Relaxed structures: Cr3Ge

Biaxial strain was applied to Cr3Ge in the (111) plane. Positive strain is tensile. The atoms and the rest of the lattice relaxed, so that the only stress is the imposed one.

Cr3Ge (Pm-3n), -1.5% biaxial strain in the (111) plane, relaxed in r2SCAN:
{"group": "R-3c", "cell": {"a": 6.334, "c": 7.965}, "sites": [["Cr", "18e", 0, 0.2492, 0.75], ["Ge", "6b", 0, 0, 0]]}

Cr3Ge (Pm-3n), -1.5% biaxial strain in the (111) plane, relaxed in HSE06:
{"group": "R-3c", "cell": {"a": 6.291, "c": 7.917}, "sites": [["Cr", "18e", 0, 0.2492, 0.75], ["Ge", "6b", 0, 0, 0]]}

Cr3Ge (Pm-3n), -3% biaxial strain in the (111) plane, relaxed in r2SCAN:
{"group": "R-3c", "cell": {"a": 6.237, "c": 8.062}, "sites": [["Cr", "18e", 0, 0.2483, 0.75], ["Ge", "6b", 0, 0, 0]]}

Cr3Ge (Pm-3n), -3% biaxial strain in the (111) plane, relaxed in HSE06:
{"group": "R-3c", "cell": {"a": 6.195, "c": 8.017}, "sites": [["Cr", "18e", 0, 0.2484, 0.75], ["Ge", "6b", 0, 0, 0]]}

Cr3Ge (Pm-3n), -4.5% biaxial strain in the (111) plane, relaxed in r2SCAN:
{"group": "R-3c", "cell": {"a": 6.141, "c": 8.166}, "sites": [["Cr", "18e", 0, 0.2474, 0.75], ["Ge", "6b", 0, 0, 0]]}

Cr3Ge (Pm-3n), -4.5% biaxial strain in the (111) plane, relaxed in HSE06:
{"group": "R-3c", "cell": {"a": 6.1, "c": 8.125}, "sites": [["Cr", "18e", 0, 0.2475, 0.75], ["Ge", "6b", 0, 0, 0]]}

Cr3Ge (Pm-3n), -4.5% biaxial strain in the (111) plane, other dimensions held, relaxed in r2SCAN:
{"group": "R-3c", "cell": {"a": 6.141, "c": 7.875}, "sites": [["Cr", "18e", 0, 0.2485, 0.75], ["Ge", "6b", 0, 0, 0]]}

Cr3Ge (Pm-3n), -4.5% biaxial strain in the (111) plane, other dimensions held, relaxed in HSE06:
{"group": "R-3c", "cell": {"a": 6.1, "c": 7.823}, "sites": [["Cr", "18e", 0, 0.2486, 0.75], ["Ge", "6b", 0, 0, 0]]}
